Relaxed structures: Na2CrO4

The amount of N in Na2CrO4 was varied, by putting it in place of one O atom (3-fold site) in cells of 42 and 14 atoms. In each cell the atoms and the lattice relaxed.

N substituting for O (3-fold site) in Na2CrO4 (Cmcm), 4.17% N, spin-polarized, relaxed in r2SCAN (doubtful):
42
Lattice="-2.9152 -4.5729 -7.106 -2.9135 4.5959 -7.122 5.836 0.0131 -7.1171" pbc="T T T"
Cr 0.002 -1.321 -16.033
O 1.358 -0.377 -16.025
O -1.324 -0.339 -16.01
Na 0.024 1.719 -15.939
O 0.004 -2.284 -14.716
Na -2.884 0.009 -14.225
Na 2.915 0.053 -14.242
O 2.944 -2.236 -13.709
O -0.044 2.33 -13.717
Na 0.03 -1.7 -12.504
O -1.323 0.336 -12.462
O -4.495 0.352 -12.483
Na 2.916 2.881 -12.487
O 1.578 -4.156 -12.424
Cr 2.945 -3.231 -12.414
O 1.35 0.428 -12.432
Cr -0.021 1.347 -12.415
O -2.92 -2.302 -11.085
O 3.008 -2.329 -11.053
O -0.077 2.262 -11.063
Na -2.913 0 -10.701
Na 2.935 0.006 -10.68
Na 0 4.594 -10.683
O 0.03 -2.252 -10.289
O 2.894 2.321 -10.262
N -2.914 2.418 -10.292
Cr 0.009 -1.34 -8.94
O -1.347 -0.396 -8.912
O 1.338 -0.36 -8.899
O 4.466 -0.325 -8.865
Cr -2.921 3.319 -8.861
O -1.54 4.225 -8.869
Na -2.918 -2.79 -8.841
Na -0.02 1.698 -8.843
O 0.012 -2.327 -7.641
O -2.947 2.298 -7.566
Na 2.906 0.014 -7.104
O 0.018 2.318 -6.636
Na -0.008 -1.65 -5.471
O -1.34 0.394 -5.358
O 1.344 0.386 -5.341
Cr 0.004 1.352 -5.323

N substituting for O (3-fold site) in Na2CrO4 (Cmcm), 4.17% N, spin-polarized, relaxed in PBE (doubtful):
42
Lattice="-2.9889 -4.6762 -7.1877 -2.9867 4.7007 -7.2048 5.9817 0.0143 -7.1988" pbc="T T T"
Cr 0.004 -1.356 -16.212
O -1.334 -0.365 -16.196
O 1.373 -0.404 -16.207
Na 0.037 1.725 -16.139
O 0.004 -2.324 -14.881
Na -2.958 0.013 -14.394
Na 2.988 0.055 -14.403
O 3.012 -2.298 -13.879
O -0.034 2.372 -13.885
O 1.638 -4.229 -12.568
Cr 3.016 -3.293 -12.566
Na 0.016 -1.701 -12.634
O -4.628 0.388 -12.629
O -1.343 0.374 -12.611
O 1.355 0.451 -12.573
Cr -0.022 1.386 -12.566
Na 2.996 2.99 -12.626
O 3.079 -2.373 -11.199
O -2.99 -2.346 -11.229
O -0.078 2.316 -11.206
Na -2.987 0.007 -10.824
Na 2.999 0.012 -10.803
Na 0.006 4.701 -10.809
O 0.027 -2.305 -10.387
O 2.974 2.377 -10.371
N -2.991 2.469 -10.385
Na -2.993 -2.893 -8.96
Cr 0.007 -1.375 -9.032
O -1.362 -0.424 -9.013
O 1.346 -0.385 -9
O 4.592 -0.368 -8.966
Na -0.038 1.703 -8.957
Cr -2.994 3.374 -8.956
O -1.599 4.295 -8.975
O 0.01 -2.36 -7.713
O -3.012 2.348 -7.646
Na 2.975 0.015 -7.189
O 0.019 2.361 -6.721
Na -0.008 -1.654 -5.505
O -1.35 0.425 -5.417
O 1.36 0.419 -5.403
Cr 0.006 1.392 -5.392

N substituting for O (3-fold site) in Na2CrO4 (Cmcm), 12.5% N, spin-polarized, relaxed in r2SCAN (doubtful):
14
Lattice="2.9065 -4.6042 0.0182 2.9065 4.6042 -0.0182 0 -0.0274 7.1749" pbc="T T T"
Na 2.907 0.015 0.005
O 2.907 -2.244 0.608
Na 2.907 2.912 1.592
O 1.335 0.367 1.777
O 4.478 0.367 1.777
Cr 2.907 -3.275 1.876
O 2.907 -2.419 3.27
Na 2.907 -0.056 3.548
N 2.907 2.397 3.897
Cr 2.907 3.264 5.347
O 1.372 -0.42 5.392
O 4.441 -0.42 5.392
Na 2.907 -2.876 5.536
O 2.907 2.211 6.619

N substituting for O (3-fold site) in Na2CrO4 (Cmcm), 12.5% N, spin-polarized, relaxed in PBE (doubtful):
14
Lattice="2.9844 -4.7004 0.0183 2.9844 4.7004 -0.0183 0 -0.0278 7.2561" pbc="T T T"
Na 2.984 0.017 0.002
O 2.984 -2.318 0.579
Na 2.984 2.997 1.655
O 1.349 0.392 1.796
O 4.62 0.392 1.796
Cr 2.984 -3.337 1.874
O 2.984 -2.448 3.265
Na 2.984 -0.045 3.585
N 2.984 2.436 3.991
Cr 2.984 3.319 5.431
O 1.389 -0.447 5.454
O 4.58 -0.447 5.454
Na 2.984 -2.965 5.554
O 2.984 2.273 6.727
